Relaxed structures from a DFT study of Nb on Ta's site in Ta3N5 (Cmcm)

They can include metastable forms and reference structures, such as a clean host or a free molecule. Learned potentials proposed many of the starting structures, and made any amorphous part.

A periodic cell (N50NbTa29), relaxed in r2SCAN:
80
Lattice="0 -10.2616 0 0 0 10.2984 -9.6807 -5.1308 0" pbc="T T T"
Ta -7.743 -11.631 0.618
Ta -3.869 -11.63 0.617
Ta -9.678 -6.499 0.618
Ta -5.805 -6.499 0.616
Ta -1.93 -6.501 0.621
N -0.001 -7.102 0.749
N -5.81 -12.232 0.757
N -7.745 -7.099 0.758
N -3.873 -7.1 0.757
N -1.938 -1.966 0.759
N -7.748 -9.779 1.224
N -3.874 -9.778 1.225
N -0.003 -9.778 1.228
N -5.813 -4.647 1.225
N -1.936 -4.647 1.224
N -7.754 -12.676 2.574
Ta -7.758 -8.244 2.57
Ta -3.886 -8.24 2.571
Nb -0.016 -8.238 2.573
N -5.812 -7.567 2.571
N -1.936 -7.548 2.57
Ta -5.822 -3.109 2.571
Ta -1.948 -3.112 2.571
N -3.88 -2.436 2.572
N -0.005 -2.434 2.572
N -9.679 -14.911 3.92
N -7.744 -9.778 3.924
N -3.866 -9.778 3.921
N -5.807 -4.648 3.922
N -1.931 -4.647 3.922
N -5.811 -12.231 4.385
N -7.746 -7.097 4.382
N -3.873 -7.101 4.383
N -0.004 -7.101 4.391
N -1.939 -1.969 4.384
Ta -7.746 -11.631 4.525
Ta -3.872 -11.63 4.531
Ta -5.809 -6.499 4.53
Ta -1.936 -6.498 4.531
Ta 0.001 -1.37 4.532
Ta -9.68 -14.024 5.758
Ta -7.741 -8.896 5.765
Ta -3.869 -8.893 5.764
Ta -5.805 -3.762 5.765
Ta -1.932 -3.762 5.764
N -7.739 -13.422 5.908
N -9.674 -8.29 5.908
N -5.803 -8.291 5.909
N -1.932 -8.293 5.911
N -3.866 -3.161 5.91
N -7.745 -10.744 6.373
N -3.874 -10.745 6.371
N -9.68 -5.614 6.372
N -5.808 -5.614 6.372
N -1.935 -5.613 6.372
N -9.673 -12.96 7.723
N -5.8 -12.962 7.722
Ta -7.73 -12.28 7.721
Ta -3.857 -12.282 7.724
N -7.736 -7.829 7.723
N -3.864 -7.831 7.723
Ta -5.792 -7.15 7.723
Ta -9.665 -7.149 7.725
Ta -1.919 -7.15 7.725
N -1.927 -2.699 7.721
N -7.74 -10.745 9.07
N -3.868 -10.745 9.07
N -9.676 -5.614 9.071
N -5.801 -5.615 9.07
N -1.931 -5.614 9.069
N -7.74 -13.425 9.537
N -9.677 -8.294 9.537
N -5.804 -8.293 9.537
N -1.933 -8.293 9.539
N -3.868 -3.162 9.537
Ta -7.745 -8.893 9.677
Ta -3.873 -8.893 9.677
Ta 0.001 -8.891 9.682
Ta -5.809 -3.762 9.677
Ta -1.936 -3.765 9.677

A periodic cell (N50NbTa29, charge +2), relaxed in r2SCAN:
80
Lattice="0 -10.2616 0 0 0 10.2984 -9.6807 -5.1308 0" pbc="T T T"
Ta -7.72 -11.651 0.617
Ta -3.857 -11.628 0.632
Ta -9.674 -6.558 0.641
Ta -5.816 -6.497 0.622
Ta -1.956 -6.517 0.618
N -0.004 -7.27 0.677
N -5.809 -12.224 0.751
N -7.737 -7.118 0.782
N -3.874 -7.095 0.753
N -1.944 -1.995 0.775
N -7.774 -9.804 1.216
N -3.873 -9.77 1.229
N -1.902 -4.673 1.216
N -5.816 -4.639 1.227
N -0.012 -10.039 1.835
N -7.762 -12.604 2.573
Ta -7.749 -8.284 2.574
Ta -3.888 -8.229 2.574
Nb -0.016 -8.171 2.573
N -5.798 -7.579 2.574
N -1.93 -7.471 2.574
Ta -1.95 -3.15 2.572
Ta -5.816 -3.099 2.574
N -0.006 -2.562 2.572
N -3.895 -2.441 2.573
N -0.006 -10.048 3.287
N -7.767 -9.805 3.932
N -3.862 -9.77 3.92
N -1.906 -4.672 3.929
N -5.813 -4.639 3.923
N -5.81 -12.225 4.393
N -7.738 -7.12 4.364
N -3.875 -7.097 4.393
N -1.945 -1.995 4.367
Ta -7.724 -11.65 4.533
Ta -3.858 -11.628 4.519
N -0.005 -7.274 4.472
Ta -9.676 -6.547 4.492
Ta -5.819 -6.497 4.527
Ta -1.958 -6.515 4.532
Ta -7.752 -8.889 5.758
Ta -3.9 -8.893 5.754
Ta -5.776 -3.762 5.757
Ta -1.928 -3.753 5.756
N -5.826 -8.287 5.918
N -9.676 -8.227 5.905
N -3.848 -3.155 5.914
Ta -9.679 -13.861 5.982
N -7.709 -13.431 5.954
N -1.962 -8.297 5.957
N -0.001 -0.407 6.217
N -7.729 -10.734 6.372
N -3.867 -10.736 6.364
N -5.809 -5.606 6.366
N -1.957 -5.602 6.37
N -9.676 -12.887 7.726
N -5.745 -12.912 7.724
Ta -7.594 -12.22 7.726
Ta -3.809 -12.244 7.724
N -7.782 -7.787 7.721
N -3.921 -7.79 7.724
Ta -9.664 -7.051 7.718
Ta -5.842 -7.118 7.722
Ta -2.069 -7.089 7.725
N -1.884 -2.657 7.722
N -7.717 -10.731 9.071
N -3.855 -10.737 9.082
N -5.806 -5.607 9.079
N -1.967 -5.601 9.072
N 0 -0.406 9.22
N -7.711 -13.43 9.498
Ta -0.001 -8.732 9.468
N -5.828 -8.287 9.53
N -1.963 -8.3 9.495
N -9.676 -8.227 9.536
N -3.849 -3.156 9.534
Ta -7.752 -8.889 9.69
Ta -3.903 -8.893 9.69
Ta -5.779 -3.764 9.688
Ta -1.934 -3.753 9.689

A periodic cell (N50NbTa29, charge +4), relaxed in r2SCAN:
80
Lattice="0 -10.2616 0 0 0 10.2984 -9.6807 -5.1308 0" pbc="T T T"
Ta -7.705 -11.643 0.597
Ta -3.869 -11.619 0.634
Ta -9.676 -6.749 0.561
Ta -5.801 -6.489 0.625
Ta -1.967 -6.51 0.602
N -0.001 -7.257 0.653
N -5.811 -12.225 0.755
N -7.728 -7.087 0.802
N -3.868 -7.099 0.757
N -1.951 -1.962 0.795
N -7.761 -9.795 1.201
N -3.866 -9.767 1.229
N -1.921 -4.662 1.201
N -5.818 -4.635 1.227
N -0.004 -10.05 1.939
N -7.767 -12.606 2.574
Ta -7.731 -8.29 2.571
Ta -3.898 -8.23 2.573
Nb -0.004 -8.043 2.572
N -5.788 -7.586 2.573
N -1.912 -7.455 2.574
Ta -1.967 -3.161 2.571
Ta -5.8 -3.102 2.574
N -0.003 -2.557 2.572
N -3.895 -2.455 2.572
N -0.001 -10.055 3.196
N -7.753 -9.794 3.947
N -3.854 -9.767 3.919
N -1.916 -4.663 3.946
N -5.816 -4.636 3.922
N -7.729 -7.087 4.343
N -5.811 -12.224 4.39
N -3.87 -7.099 4.388
N -1.952 -1.964 4.35
Ta -3.87 -11.618 4.515
N -0.002 -7.258 4.494
Ta -5.804 -6.489 4.524
Ta -1.968 -6.509 4.545
Ta -7.709 -11.642 4.55
Ta -9.677 -6.746 4.582
Ta -7.715 -8.905 5.777
Ta -3.9 -8.895 5.755
Ta -5.78 -3.764 5.758
Ta -1.971 -3.77 5.777
N -5.827 -8.28 5.914
N -9.677 -8.245 5.889
N -3.853 -3.152 5.913
N -7.712 -13.426 5.951
Ta -0.002 -8.721 5.994
N -1.964 -8.295 5.95
N 0.001 -0.407 6.195
N -7.718 -10.734 6.383
N -3.881 -10.736 6.36
N -5.798 -5.605 6.364
N -1.981 -5.602 6.383
N -5.742 -12.915 7.724
Ta -7.579 -12.238 7.725
Ta -3.812 -12.225 7.724
N -7.802 -7.769 7.722
N -3.931 -7.793 7.724
N 0 -7.764 7.723
Ta -5.846 -7.1 7.723
Ta -2.086 -7.102 7.723
Ta -9.668 -6.988 7.722
N -1.872 -2.639 7.723
N -7.705 -10.733 9.062
N -3.87 -10.736 9.084
N -5.795 -5.606 9.081
N -1.974 -5.602 9.062
N -9.679 -5.537 9.246
N -7.713 -13.427 9.497
Ta -0.005 -8.721 9.451
N -5.828 -8.28 9.534
N -1.965 -8.296 9.499
N -3.854 -3.153 9.535
N -9.677 -8.247 9.554
Ta -7.716 -8.905 9.668
Ta -3.903 -8.894 9.689
Ta -5.782 -3.766 9.687
Ta -1.974 -3.769 9.665

A periodic cell (N50NbTa29, charge -2), relaxed in r2SCAN:
80
Lattice="0 -10.2616 0 0 0 10.2984 -9.6807 -5.1308 0" pbc="T T T"
Ta -7.749 -11.652 0.638
Ta -3.874 -11.637 0.609
Ta -9.679 -6.49 0.603
Ta -5.799 -6.486 0.611
Ta -1.922 -6.51 0.638
N -5.796 -12.235 0.729
N -3.89 -7.104 0.721
N -0.007 -7.104 0.697
N -7.743 -7.095 0.753
N -1.923 -1.959 0.761
N -9.671 -14.893 1.216
N -7.755 -9.784 1.22
N -3.878 -9.775 1.221
N -5.8 -4.63 1.22
N -1.931 -4.644 1.221
Ta -5.823 -13.34 2.563
N -7.735 -12.644 2.568
Ta -7.747 -8.233 2.565
Ta -3.873 -8.228 2.565
Nb -0.007 -8.212 2.564
N -9.675 -7.552 2.564
N -5.814 -7.548 2.566
N -1.959 -7.512 2.564
Ta -1.942 -3.092 2.569
N -3.864 -2.412 2.569
N -7.76 -9.781 3.912
N -3.879 -9.774 3.911
N -0.016 -9.762 3.914
N -5.822 -4.631 3.911
N -1.941 -4.644 3.911
N -5.794 -12.23 4.4
N -7.745 -7.097 4.378
N -3.887 -7.104 4.407
N -0.004 -7.096 4.435
N -1.922 -1.963 4.375
Ta -7.751 -11.646 4.503
Ta -3.875 -11.633 4.521
Ta -9.675 -6.486 4.523
Ta -5.796 -6.489 4.513
Ta -1.922 -6.506 4.497
Ta -9.679 -14.007 5.76
Ta -7.756 -8.905 5.754
Ta -3.879 -8.884 5.755
Ta -1.941 -3.77 5.76
Ta -5.806 -3.749 5.758
N -7.743 -13.428 5.908
N -9.672 -8.292 5.896
N -5.816 -8.289 5.904
N -1.948 -8.296 5.911
N -3.858 -3.161 5.898
N -7.719 -10.747 6.367
N -3.859 -10.743 6.366
N -9.667 -5.61 6.364
N -5.799 -5.607 6.362
N -1.941 -5.613 6.364
N -5.791 -12.952 7.715
Ta -7.721 -12.282 7.715
Ta -3.847 -12.279 7.712
N -7.741 -7.831 7.716
N -3.881 -7.83 7.713
N -0.002 -7.817 7.713
Ta -9.668 -7.149 7.713
Ta -5.805 -7.149 7.711
Ta -1.929 -7.15 7.717
N -1.918 -2.696 7.714
N -7.733 -10.749 9.061
N -3.864 -10.744 9.061
N -5.809 -5.607 9.064
N -1.942 -5.613 9.063
N -0.001 -0.479 9.059
N -7.742 -13.428 9.52
N -9.672 -8.29 9.533
N -5.816 -8.293 9.523
N -1.947 -8.294 9.519
N -3.855 -3.16 9.53
Ta -9.68 -14.006 9.666
Ta -7.753 -8.906 9.673
Ta -3.88 -8.886 9.674
Ta -1.939 -3.771 9.674
Ta -5.806 -3.744 9.665

A periodic cell (N50NbTa29, charge -1, atomic moments summing to 0.8 μB), relaxed in r2SCAN:
80
Lattice="0 -10.2616 0 0 0 10.2984 -9.6807 -5.1308 0" pbc="T T T"
Ta -7.749 -11.638 0.626
Ta -3.876 -11.633 0.613
Ta -5.802 -6.494 0.618
Ta -1.928 -6.505 0.633
Ta -0.001 -1.365 0.613
N -5.807 -12.233 0.745
N -3.883 -7.103 0.737
N -0.006 -7.103 0.721
N -7.747 -7.099 0.753
N -1.934 -1.962 0.761
N -9.677 -14.904 1.223
N -7.755 -9.78 1.225
N -3.877 -9.777 1.224
N -5.811 -4.639 1.224
N -1.938 -4.646 1.224
N -7.745 -12.661 2.573
Ta -7.753 -8.238 2.568
Ta -3.875 -8.235 2.57
Nb -0.014 -8.228 2.57
N -5.814 -7.554 2.57
N -1.951 -7.531 2.567
Ta -5.827 -3.094 2.569
Ta -1.95 -3.101 2.571
N -3.875 -2.424 2.571
N -0.002 -2.428 2.57
N -7.753 -9.779 3.92
N -3.877 -9.776 3.917
N -0.009 -9.772 3.921
N -5.818 -4.641 3.919
N -1.942 -4.646 3.917
N -5.806 -12.23 4.394
N -7.748 -7.098 4.384
N -3.882 -7.105 4.399
N -0.007 -7.099 4.415
N -1.934 -1.966 4.382
Ta -7.752 -11.638 4.515
Ta -3.877 -11.631 4.529
Ta -9.68 -6.496 4.531
Ta -5.804 -6.495 4.521
Ta -1.931 -6.5 4.518
Ta -7.751 -8.899 5.76
Ta -3.877 -8.888 5.761
Ta -0.001 -8.888 5.759
Ta -5.809 -3.758 5.764
Ta -1.941 -3.765 5.762
N -7.743 -13.424 5.91
N -9.676 -8.291 5.904
N -5.813 -8.291 5.91
N -1.942 -8.296 5.914
N -3.866 -3.162 5.906
N -7.736 -10.746 6.371
N -3.87 -10.744 6.37
N -9.677 -5.613 6.371
N -5.807 -5.611 6.369
N -1.938 -5.614 6.369
N -9.679 -12.953 7.72
N -5.798 -12.958 7.72
Ta -7.729 -12.281 7.718
Ta -3.856 -12.28 7.721
N -7.742 -7.832 7.722
N -3.875 -7.83 7.72
Ta -9.671 -7.15 7.721
Ta -5.802 -7.15 7.719
Ta -1.924 -7.151 7.725
N -1.927 -2.699 7.718
N -7.738 -10.747 9.07
N -3.87 -10.745 9.068
N -5.808 -5.612 9.068
N -1.939 -5.614 9.067
N -0.002 -0.482 9.067
N -7.742 -13.428 9.53
N -9.679 -8.294 9.536
N -5.813 -8.294 9.531
N -1.942 -8.295 9.53
N -3.865 -3.162 9.534
Ta -7.753 -8.896 9.677
Ta -3.88 -8.888 9.677
Ta -0.001 -8.884 9.677
Ta -5.811 -3.757 9.673
Ta -1.942 -3.769 9.677

A periodic cell (N50NbTa29, charge +1, atomic moments summing to 0.7 μB), relaxed in r2SCAN:
80
Lattice="0 -10.2616 0 0 0 10.2984 -9.6807 -5.1308 0" pbc="T T T"
Ta -7.724 -11.645 0.62
Ta -3.855 -11.628 0.63
Ta -9.674 -6.508 0.625
Ta -5.818 -6.498 0.623
Ta -1.951 -6.512 0.616
N -5.807 -12.223 0.75
N 0 -7.243 0.685
N -7.74 -7.11 0.771
N -3.873 -7.095 0.753
N -1.939 -1.987 0.767
N -7.772 -9.796 1.216
N -3.873 -9.77 1.229
N -1.907 -4.668 1.221
N -5.814 -4.639 1.226
N -9.674 -15.15 1.827
N -7.747 -12.606 2.571
Ta -7.771 -8.263 2.57
Ta -3.893 -8.226 2.574
Nb -0.016 -8.165 2.571
N -5.801 -7.569 2.574
N -1.936 -7.48 2.572
Ta -5.81 -3.096 2.571
Ta -1.927 -3.132 2.579
N -0.005 -2.532 2.575
N -3.885 -2.429 2.572
N -0.003 -10.026 3.309
N -7.767 -9.796 3.928
N -3.864 -9.77 3.921
N -1.904 -4.667 3.93
N -5.812 -4.638 3.92
N -5.809 -12.226 4.392
N -7.74 -7.108 4.373
N -3.874 -7.094 4.39
N -1.943 -1.987 4.379
Ta -7.728 -11.644 4.528
Ta -3.859 -11.627 4.52
N -0.001 -7.246 4.46
Ta -9.677 -6.502 4.522
Ta -5.821 -6.496 4.524
Ta -1.953 -6.512 4.533
Ta -7.756 -8.885 5.756
Ta -3.895 -8.893 5.757
Ta -5.783 -3.763 5.755
Ta -1.928 -3.751 5.763
N -7.717 -13.432 5.941
Ta 0.001 -8.773 5.942
N -9.677 -8.26 5.903
N -5.821 -8.285 5.913
N -1.958 -8.298 5.94
N -3.857 -3.155 5.912
N -0.003 -0.42 6.3
N -7.737 -10.737 6.371
N -3.871 -10.736 6.367
N -5.805 -5.607 6.368
N -1.952 -5.607 6.373
N -9.679 -12.95 7.723
N -5.765 -12.92 7.724
Ta -3.823 -12.253 7.724
Ta -7.62 -12.232 7.723
N -7.762 -7.8 7.723
N -3.908 -7.795 7.724
Ta -9.666 -7.095 7.723
Ta -5.833 -7.124 7.722
Ta -2.044 -7.101 7.726
N -1.909 -2.676 7.721
N -7.731 -10.736 9.066
N -3.858 -10.738 9.078
N -9.669 -5.55 9.146
N -5.803 -5.607 9.078
N -1.953 -5.605 9.071
N -7.719 -13.428 9.509
Ta -0.004 -8.773 9.5
N -9.678 -8.261 9.537
N -5.822 -8.288 9.535
N -1.958 -8.303 9.508
N -3.857 -3.155 9.535
Ta -7.758 -8.887 9.682
Ta -3.9 -8.894 9.691
Ta -5.787 -3.76 9.685
Ta -1.93 -3.748 9.694

A periodic cell (N50NbTa29, charge +3, atomic moments summing to 0.7 μB), relaxed in r2SCAN:
80
Lattice="0 -10.2616 0 0 0 10.2984 -9.6807 -5.1308 0" pbc="T T T"
Ta -7.713 -11.646 0.607
Ta -3.865 -11.625 0.632
Ta -9.675 -6.651 0.606
Ta -5.807 -6.495 0.624
Ta -1.959 -6.515 0.61
N -0.001 -7.264 0.662
N -5.81 -12.225 0.752
N -7.733 -7.107 0.791
N -3.87 -7.099 0.755
N -1.945 -1.981 0.784
N -7.775 -9.8 1.211
N -3.87 -9.77 1.228
N -1.905 -4.669 1.21
N -5.816 -4.639 1.226
N -0.005 -10.04 1.887
N -7.76 -12.607 2.572
Ta -7.736 -8.287 2.573
Ta -3.89 -8.232 2.573
Nb -0.006 -8.113 2.572
N -5.793 -7.581 2.574
N -1.921 -7.462 2.574
Ta -1.958 -3.157 2.572
Ta -5.808 -3.104 2.573
N -0.002 -2.549 2.573
N -3.891 -2.446 2.573
N 0.001 -10.046 3.25
N -7.766 -9.801 3.939
N -3.857 -9.77 3.919
N -1.903 -4.669 3.938
N -5.815 -4.639 3.922
N -5.81 -12.227 4.391
N -7.734 -7.108 4.356
N -3.872 -7.1 4.39
N -1.946 -1.982 4.36
Ta -7.717 -11.647 4.541
Ta -3.866 -11.625 4.518
N -0.002 -7.265 4.484
Ta -9.677 -6.648 4.534
Ta -5.81 -6.494 4.525
Ta -1.961 -6.514 4.537
Ta -7.736 -8.892 5.767
Ta -3.901 -8.897 5.756
Ta -5.779 -3.766 5.758
Ta -1.949 -3.759 5.765
N -5.827 -8.285 5.917
N -9.678 -8.226 5.89
N -3.851 -3.155 5.915
N -7.712 -13.43 5.954
Ta -0.001 -8.725 5.982
N -1.963 -8.297 5.955
N 0 -0.403 6.21
N -7.727 -10.731 6.375
N -3.872 -10.738 6.363
N -5.806 -5.608 6.365
N -1.97 -5.6 6.375
N -9.679 -12.891 7.723
N -5.746 -12.914 7.723
Ta -7.584 -12.223 7.724
Ta -3.814 -12.237 7.724
N -7.795 -7.775 7.722
N -3.926 -7.792 7.724
Ta -5.845 -7.113 7.723
Ta -2.081 -7.091 7.723
Ta -9.669 -7.023 7.721
N -1.88 -2.646 7.723
N -7.714 -10.73 9.066
N -3.86 -10.738 9.083
N -5.803 -5.608 9.08
N -1.967 -5.6 9.068
N 0.001 -0.401 9.231
N -7.714 -13.428 9.494
Ta -0.005 -8.724 9.462
N -5.83 -8.285 9.532
N -1.965 -8.298 9.494
N -3.851 -3.157 9.533
N -9.678 -8.227 9.555
Ta -7.737 -8.894 9.681
Ta -3.904 -8.896 9.687
Ta -5.78 -3.766 9.686
Ta -1.952 -3.759 9.679

A periodic cell (N50NbTa29), relaxed in r2SCAN:
80
Lattice="0 -10.2616 0 0 0 10.2984 -9.6807 -5.1308 0" pbc="T T T"
Ta -7.741 -11.631 0.617
Ta -3.87 -11.632 0.618
Ta -9.679 -6.5 0.618
Ta -5.807 -6.5 0.618
Ta -1.935 -6.502 0.618
N -5.809 -12.231 0.758
N -7.747 -7.102 0.756
N -3.875 -7.102 0.758
N -0.002 -7.098 0.758
N -1.937 -1.97 0.758
N -7.746 -9.778 1.225
N -3.875 -9.78 1.225
N -0.001 -9.78 1.223
N -5.811 -4.649 1.225
N -1.94 -4.649 1.225
N -7.749 -12.693 2.572
Ta -7.758 -8.244 2.573
Ta -3.886 -8.243 2.573
Ta -0.015 -8.239 2.572
N -5.815 -7.562 2.574
N -1.944 -7.566 2.57
Ta -5.821 -3.113 2.572
Ta -1.949 -3.114 2.572
N -3.878 -2.433 2.573
N -0.006 -2.433 2.572
N -9.678 -14.912 3.918
N -7.741 -9.778 3.924
N -3.868 -9.779 3.924
N -5.806 -4.648 3.924
N -1.933 -4.649 3.924
N -5.813 -12.232 4.386
N -7.748 -7.098 4.386
N -3.874 -7.102 4.386
N -0.004 -7.094 4.37
N -1.939 -1.969 4.386
Ta -7.748 -11.633 4.53
Ta -3.874 -11.63 4.532
Ta -5.808 -6.499 4.532
Ta -1.933 -6.501 4.533
Ta -0.001 -1.369 4.53
Nb -9.676 -14.039 5.76
Ta -7.742 -8.894 5.764
Ta -3.866 -8.892 5.765
Ta -5.807 -3.762 5.767
Ta -1.933 -3.762 5.764
N -7.749 -13.417 5.909
N -9.675 -8.292 5.913
N -5.801 -8.293 5.91
N -1.922 -8.288 5.91
N -3.869 -3.164 5.91
N -7.748 -10.743 6.373
N -3.872 -10.744 6.373
N -5.812 -5.614 6.374
N -1.933 -5.612 6.372
N -0.002 -0.48 6.37
N -9.671 -12.951 7.735
N -5.803 -12.965 7.722
Ta -7.736 -12.279 7.723
Ta -3.86 -12.283 7.724
N -7.736 -7.828 7.724
N -3.862 -7.831 7.722
Ta -9.665 -7.157 7.731
Ta -5.791 -7.152 7.724
Ta -1.915 -7.151 7.721
N -1.93 -2.699 7.723
N -7.74 -10.745 9.07
N -3.87 -10.747 9.071
N -9.677 -5.615 9.068
N -5.805 -5.615 9.072
N -1.933 -5.615 9.071
N -7.741 -13.424 9.541
N -9.678 -8.296 9.536
N -5.804 -8.295 9.537
N -1.933 -8.294 9.538
N -3.869 -3.163 9.538
Ta -7.743 -8.895 9.679
Ta -3.872 -8.895 9.678
Ta -0.001 -8.893 9.678
Ta -5.811 -3.763 9.677
Ta -1.939 -3.765 9.678

A periodic cell (N50NbTa29, charge +2), relaxed in r2SCAN:
80
Lattice="0 -10.2616 0 0 0 10.2984 -9.6807 -5.1308 0" pbc="T T T"
N -9.68 -12.159 0.634
Ta -7.694 -11.603 0.593
Ta -3.861 -11.628 0.608
Ta -9.677 -6.527 0.645
Ta -5.811 -6.497 0.61
Ta -1.979 -6.473 0.596
N -5.788 -12.232 0.74
N -3.89 -7.101 0.738
N -7.747 -7.096 0.778
N -1.931 -1.963 0.778
N -7.73 -9.77 1.216
N -3.87 -9.776 1.218
N -0.004 -9.774 1.248
N -5.817 -4.646 1.217
N -1.953 -4.638 1.213
Ta -0.005 -8.172 2.332
N -7.745 -12.628 2.525
Ta -3.874 -8.254 2.547
N -1.938 -7.494 2.52
Ta -5.824 -3.122 2.543
Ta -7.735 -8.264 2.554
N -5.793 -7.579 2.575
Ta -1.959 -3.135 2.556
N -3.888 -2.45 2.577
N -0.001 -2.434 2.583
N -7.793 -9.823 3.918
N -3.857 -9.779 3.924
N -1.882 -4.694 3.916
N -5.818 -4.648 3.924
N -9.667 -14.141 4.132
N -5.834 -12.234 4.389
N -0.001 -7.467 4.399
N -7.728 -7.09 4.366
N -3.846 -7.106 4.388
N -1.953 -1.969 4.372
Ta -7.715 -11.698 4.525
Ta -3.874 -11.636 4.505
Ta -1.962 -6.569 4.523
Ta -5.801 -6.505 4.515
Ta -9.676 -6.771 4.656
Ta -7.688 -8.95 5.748
Ta -1.998 -3.817 5.745
Ta -3.863 -8.922 5.777
N -9.676 -8.312 5.833
Ta -5.822 -3.789 5.771
N -5.801 -8.309 5.892
N -3.878 -3.183 5.894
N -7.732 -13.429 5.992
N -1.943 -8.303 5.986
Nb -0.005 -8.938 6.085
N -0.004 -0.562 6.302
N -7.754 -10.767 6.362
N -3.87 -10.765 6.362
N -5.815 -5.632 6.364
N -1.933 -5.638 6.358
N -5.771 -12.951 7.733
Ta -7.675 -12.265 7.744
Ta -3.845 -12.278 7.721
N -7.765 -7.849 7.699
N -3.901 -7.822 7.728
Ta -5.817 -7.148 7.722
Ta -1.986 -7.13 7.743
N -1.908 -2.72 7.696
N -9.678 -12.882 7.807
Ta -9.67 -7.152 7.796
N -7.682 -10.715 9.054
N -3.851 -10.746 9.066
N -9.673 -5.602 9.067
N -5.817 -5.617 9.066
N -1.996 -5.585 9.051
N -7.729 -13.427 9.532
N -5.818 -8.284 9.534
N -1.949 -8.298 9.531
N -3.859 -3.15 9.538
Ta -0.004 -8.864 9.637
N -9.679 -8.261 9.563
Ta -7.73 -8.882 9.667
Ta -3.885 -8.895 9.67
Ta -5.799 -3.765 9.667
Ta -1.955 -3.753 9.664

A periodic cell (N50NbTa29, charge -2), relaxed in r2SCAN:
80
Lattice="0 -10.2616 0 0 0 10.2984 -9.6807 -5.1308 0" pbc="T T T"
Ta -7.742 -11.641 0.627
Ta -3.864 -11.627 0.621
Ta -9.672 -6.487 0.619
Ta -5.805 -6.497 0.628
Ta -1.938 -6.511 0.636
N -9.677 -12.223 0.765
N -5.794 -12.222 0.777
N -7.756 -7.1 0.756
N -3.885 -7.098 0.755
N -1.931 -1.965 0.77
N -9.676 -14.9 1.232
N -7.748 -9.778 1.235
N -3.88 -9.77 1.233
N -1.932 -4.65 1.234
N -5.802 -4.645 1.234
N -7.736 -12.689 2.579
Ta -7.756 -8.24 2.587
Ta -3.895 -8.233 2.582
Ta -0.019 -8.228 2.575
N -5.827 -7.556 2.576
N -1.947 -7.563 2.575
Ta -5.812 -3.099 2.586
Ta -1.935 -3.105 2.589
N -3.862 -2.423 2.578
N -0.005 -2.424 2.577
N -7.75 -9.777 3.932
N -3.883 -9.767 3.929
N -0.014 -9.768 3.923
N -1.951 -4.651 3.933
N -5.817 -4.642 3.933
N -9.674 -12.212 4.369
N -5.791 -12.224 4.382
N -7.753 -7.097 4.406
N -3.88 -7.097 4.4
N -1.931 -1.968 4.395
Ta -7.749 -11.645 4.537
Ta -3.86 -11.622 4.54
Ta -9.662 -6.478 4.537
Ta -5.8 -6.492 4.531
Ta -1.934 -6.514 4.535
Ta -7.747 -8.891 5.77
Ta -3.862 -8.868 5.779
Nb 0 -8.879 5.782
Ta -5.823 -3.753 5.793
Ta -1.95 -3.768 5.776
N -7.734 -13.402 5.892
N -5.821 -8.29 5.925
N -1.94 -8.276 5.909
N -3.862 -3.153 5.899
N -0.002 -3.162 5.921
N -7.732 -10.747 6.384
N -3.857 -10.736 6.381
N -9.664 -5.603 6.375
N -5.8 -5.611 6.383
N -1.919 -5.621 6.384
N -5.791 -12.971 7.737
Ta -7.737 -12.289 7.724
Ta -3.869 -12.276 7.726
N -7.751 -7.833 7.731
N -3.878 -7.839 7.734
Ta -9.678 -7.157 7.726
Ta -5.796 -7.163 7.729
Ta -1.912 -7.168 7.728
N -1.933 -2.704 7.73
N -9.669 -12.953 7.753
N -7.739 -10.748 9.077
N -3.863 -10.738 9.075
N -9.677 -5.605 9.072
N -5.81 -5.613 9.077
N -1.95 -5.622 9.078
N -5.82 -8.292 9.539
N -0.004 -3.162 9.535
N -7.729 -13.416 9.574
N -1.938 -8.289 9.561
N -3.86 -3.154 9.561
Ta -7.744 -8.89 9.691
Ta -3.869 -8.875 9.681
Ta 0.001 -8.873 9.668
Ta -5.815 -3.758 9.68
Ta -1.944 -3.77 9.688

A periodic cell (N50NbTa29, charge -1, atomic moments summing to 0.8 μB), relaxed in r2SCAN:
80
Lattice="0 -10.2616 0 0 0 10.2984 -9.6807 -5.1308 0" pbc="T T T"
Ta -7.738 -11.64 0.616
Ta -3.865 -11.636 0.615
Ta -9.674 -6.5 0.612
Ta -5.805 -6.507 0.62
Ta -1.937 -6.51 0.622
N -9.678 -12.231 0.756
N -5.801 -12.233 0.763
N -7.751 -7.107 0.753
N -3.878 -7.106 0.752
N -1.934 -1.974 0.761
N -9.677 -14.912 1.224
N -7.744 -9.784 1.226
N -3.877 -9.782 1.225
N -5.808 -4.654 1.226
N -1.936 -4.655 1.227
N -7.741 -12.699 2.568
Ta -7.756 -8.248 2.576
Ta -3.89 -8.247 2.574
Ta -0.015 -8.239 2.562
N -5.818 -7.567 2.57
N -1.943 -7.572 2.566
Ta -5.817 -3.113 2.576
Ta -1.943 -3.115 2.58
N -3.87 -2.434 2.571
N -0.005 -2.435 2.573
N -7.745 -9.785 3.924
N -3.876 -9.78 3.922
N -0.008 -9.783 3.916
N -5.814 -4.653 3.924
N -1.946 -4.658 3.925
N -9.676 -12.223 4.36
N -5.802 -12.237 4.38
N -7.748 -7.105 4.391
N -3.874 -7.108 4.389
N -1.936 -1.975 4.388
Ta -7.749 -11.646 4.531
Ta -3.866 -11.633 4.531
Ta -9.669 -6.498 4.525
Ta -5.802 -6.504 4.527
Ta -1.931 -6.517 4.53
Ta -7.741 -8.899 5.763
Ta -3.863 -8.888 5.771
Nb -0.003 -8.908 5.761
Ta -5.819 -3.766 5.776
Ta -1.945 -3.771 5.765
N -7.74 -13.416 5.902
N -9.68 -8.3 5.914
N -5.81 -8.301 5.917
N -1.93 -8.289 5.91
N -3.866 -3.166 5.903
N -7.74 -10.751 6.374
N -3.862 -10.747 6.373
N -9.667 -5.618 6.369
N -5.804 -5.621 6.374
N -1.923 -5.623 6.373
N -9.67 -12.956 7.747
N -5.795 -12.972 7.727
Ta -7.736 -12.291 7.718
Ta -3.864 -12.286 7.721
N -7.743 -7.838 7.724
N -3.869 -7.843 7.726
Ta -9.67 -7.164 7.718
Ta -5.791 -7.164 7.724
Ta -1.91 -7.164 7.722
N -1.931 -2.708 7.724
N -7.738 -10.751 9.069
N -3.865 -10.748 9.069
N -9.678 -5.616 9.066
N -5.802 -5.621 9.07
N -1.939 -5.623 9.07
N -5.812 -8.298 9.536
N -1.935 -8.298 9.546
N -3.865 -3.165 9.544
N 0 -3.168 9.533
N -7.733 -13.427 9.551
Ta -7.744 -8.898 9.68
Ta -3.871 -8.891 9.676
Ta 0 -8.891 9.666
Ta -5.811 -3.769 9.678
Ta -1.94 -3.772 9.68
